Crystal record: Cs2V2O5F2 (C2/c)

The starting structure is that of K2P2O5F2 (C2/c), with P replaced by V, and K replaced by Cs.

VASP relaxed the atoms and the lattice in PBE+U, with PBE PAW potentials (O, F, V_pv, Cs_sv), a 520 eV cutoff, Gaussian smearing of 0.05 eV, U = 3.25 eV on V d and 3×3×3 k-points along the computed cell's own vectors. r2SCAN was run once at that geometry, with no U, from the same starting spins. The spins are collinear and spin–orbit coupling is left out, so no moment has an orbital part. An atom's moment is the part within a sphere round it, so the atoms' moments needn't add up to the cell's.

Computing times, on virtual CPUs of a shared server
Method | k-points | Work | Runs | Total CPU time
PBE+U (VASP) | 3×3×3 | 1 cell of 22 atoms, relaxed | 4 | 3.9 h
r2SCAN (VASP) | 3×3×3 | 1 cell of 22 atoms, fixed geometry | 1 | 2.2 h
A total includes any relaxation, mostly from another method's geometry, and further runs for band edges, spin states, other properties or references, whose cells and meshes can differ.

The PBE+U formation energy is against the pure elements, each relaxed by the same method but with no U on V. It includes the fitted corrections of Wang et al. (2021) that the Materials Project uses: −0.687 eV for each O, −0.462 eV for each F and −1.700 eV for each V. In a test on known compounds, such values lay typically 0.05 eV per atom from measured enthalpies, and over 0.18 in one case of ten. It doesn't show whether the crystal is stable against other compounds.

The crystal is monoclinic (C2/c). Its 22-atom cell in extended XYZ format, in Å:
22
Lattice="7.3206 -4.1954 0.1065 7.3206 4.1954 0.1065 0.0197 0 8.1815" pbc="T T T"
O 6.383 1.671 4.043
O 8.278 -1.671 4.351
O 7.326 -3.224 2.152
O 8.268 1.671 0.261
O 6.393 -1.671 8.134
O 9.767 1.755 6.193
O 4.894 -1.755 2.201
O 4.904 1.755 6.292
O 9.757 -1.755 2.103
O 7.335 3.224 6.243
F 12.263 -0.111 4.77
F 2.398 0.111 3.625
F 12.254 0.111 0.679
F 2.407 -0.111 7.716
V 5.891 2.657 5.296
V 5.881 -2.657 1.206
V 8.77 -2.657 3.098
V 8.779 2.657 7.189
Cs 5.242 -1.173 5.239
Cs 9.419 1.173 3.156
Cs 5.232 1.173 1.148
Cs 9.429 -1.173 7.247

Spin moments in μB, in the same order of atoms:
PBE+U: 0.00 0.00 0.00 0.00 0.00 0.00 0.00 0.00 0.00 0.00 0.00 0.00 0.00 0.00 0.00 0.00 0.00 0.00 0.00 0.00 0.00 0.00
r2SCAN: 0.00 0.00 0.00 0.00 0.00 0.00 0.00 0.00 0.00 0.00 0.00 0.00 0.00 0.00 0.00 0.00 0.00 0.00 0.00 0.00 0.00 0.00

Property | Method and value
Net spin moment of the 22-atom cell | PBE+U gives 0.00 μB, r2SCAN gives 0.02 μB
Formation energy | PBE+U gives −2.612 eV/atom
Volume | PBE+U gives 22.84 Å³ per atom

In PBE+U the state given has no atom with a moment of 0.1 μB or more, and a gap at the computed k-points. Its spins started with sizes of 3 μB on V. The crystal was first relaxed from a start with parallel spins, and two other patterns of signs were then tried at that geometry. Both ended with much the same moments as the first. An order that wasn't tried may lie lower. The relaxation kept the symmetry of the atoms and their starting spins. Any distortions of under 0.02 Å were then averaged out.